Crystal record: Ta2NbW2Mo2 (Amm2)

This crystal was derived from Ta3W2Mo2 (Fmmm; itself made from W by substitution) by replacing 33.3% of the Ta by Nb in an ordered pattern.

How was it computed?
We optimised the atoms and lattice with plane-wave r2SCAN, keeping the symmetry. For comparison we relaxed it with the hybrid HSE06 and PBEsol.

Computing times, on virtual CPUs of a shared AMD EPYC server
Method | k-points | One run
r2SCAN | 11×7×7 | 3.9 min on 2 CPUs
PBEsol | 11×7×7 | 4.6 min on 1 CPU
HISS | 10×7×7 | 2.1 min on 16 CPUs
HSE06 | 10×7×7 | 1.9 min on 16 CPUs
One run is the wall time to compute the 14-atom cell from scratch, at fixed geometry with those k-points, plus any analysis of its bands, orbitals and charges, which differs between methods.

HSE06 tends to make a metal's bands too wide and its moments too large, so a GGA is often nearer to measurement. The density of states is a broadened average over interpolated bands, and can be 20% or more from the value at the Fermi level itself.

Where are the atoms?
The crystal is orthorhombic (Amm2). Its primitive cell in fractional coordinates:
a, b, c = 3.201, 4.597, 15.967 Å; α, β, γ = 81.72°, 90°, 90°
Mo 0.5 0.6408 0.7184
Mo 0 0.1404 0.7192
Mo 0 0.8593 0.2815
Mo 0.5 0.3593 0.2813
Nb 0 0.7122 0.5756
Nb 0 0.9999 0.0001
Ta 0.5 0.2122 0.5757
Ta 0.5 0.5 0
Ta 0.5 0.7877 0.4245
Ta 0 0.2882 0.4237
W 0 0.5725 0.855
W 0.5 0.0722 0.8557
W 0.5 0.9278 0.1444
W 0 0.4275 0.145

What does the calculation predict?
Formation energy (eV/atom): r2SCAN gives −0.063, HSE06 gives −0.066, PBEsol gives −0.068
Volume per atom (Å³): r2SCAN gives 16.61, HSE06 gives 16.48, PBEsol gives 16.30
Bulk modulus (GPa): PBEsol gives 255
Density of states within 0.4 eV of E_F (states/eV per atom): r2SCAN gives 0.61, HSE06 gives 0.52, PBEsol gives 0.62
Shear modulus (GPa): PBEsol gives 101
Debye temperature from elasticity (K): PBEsol gives 344

It has no band gap in r2SCAN. It has none in HISS or HSE06 either. The machine-learned potential PET-MAD-S 1.6 disagrees on the bulk modulus, giving 173 GPa.

What is known of its stability?
At 0 K, PBEsol finds no imaginary vibration at the zone centre.